KTlCdSnTe4 (I222)

The starting structure is a calculated one from the Open Quantum Materials Database.

HSE06: hybrid DFT (our DFT code), gave the structure
r2SCAN: meta-GGA DFT (our DFT code), relaxed for itself
r2SCAN+SOC: meta-GGA DFT (our DFT code), relaxed for itself
MACE-MPA-0: machine-learned potential, relaxed for itself

Computing times, on virtual CPUs of a shared AMD EPYC server
Method | k-points | One run
HSE06 (our DFT code) | 5×5×5 | 84 s on 6 CPUs
HSE06 (VASP) | 2×2×2 | not given
r2SCAN (our DFT code) | 5×5×5 | 95 s on 1 CPU
r2SCAN+SOC (our DFT code) | 5×5×5 | 1.7 min on 4 CPUs
HISS (our DFT code) | 2×2×2 | 67 s on 1 CPU
MACE-MPA-0 | n/a | under 1 s on 1 CPU
One run is the wall time to compute the 8-atom cell from scratch, at fixed geometry with those k-points, plus any analysis of its bands, orbitals and charges, which differs between methods. Semilocal runs correct the energies, forces and stresses of HSE06 (VASP) and HISS (our DFT code) for a coarse k-mesh, and a single run's time leaves them out.

The crystal is orthorhombic (I222). Its primitive cell in POSCAR format:
KTlCdSnTe4
1.0
-3.6745 4.3165 4.3528
3.6745 -4.3165 4.3528
3.6745 4.3165 -4.3528
K Cd Sn Te Tl
1 1 1 4 1
Direct
0 0 0
0.5 0 0.5
0.5 0.5 0
0.8502 0.9131 0.4134
0.4997 0.4368 0.5866
0.1498 0.5632 0.0629
0.5003 0.0869 0.9371
0 0.5 0.5

Cd has 4 Te at 2.88 Å; Sn has 4 Te at 2.77 Å.

Property | Method and value
Band gap (eV) | HSE06 gives 1.77, r2SCAN gives 1.36, r2SCAN+SOC gives 1.14
Formation energy (eV/atom) | HSE06 gives −0.576, r2SCAN gives −0.599, r2SCAN+SOC gives −0.578, MACE-MPA-0 gives −0.503
Volume per atom (Å³) | HSE06 gives 34.52, r2SCAN gives 34.39, r2SCAN+SOC gives 34.32, MACE-MPA-0 gives 36.42
Harmonic-mean electron mass (m_e) | r2SCAN gives 0.322, r2SCAN+SOC gives 0.307
Harmonic-mean hole mass (m_e) | r2SCAN gives 0.67, r2SCAN+SOC gives 0.69
Highest TO phonon at Γ (cm⁻¹) | MACE-MPA-0 gives 167

In HSE06 the gap is indirect.

At 0 K, PBEsol in our DFT code finds no imaginary vibration at the zone centre, though MACE-MPA-0 finds a vibration that is very soft or unstable.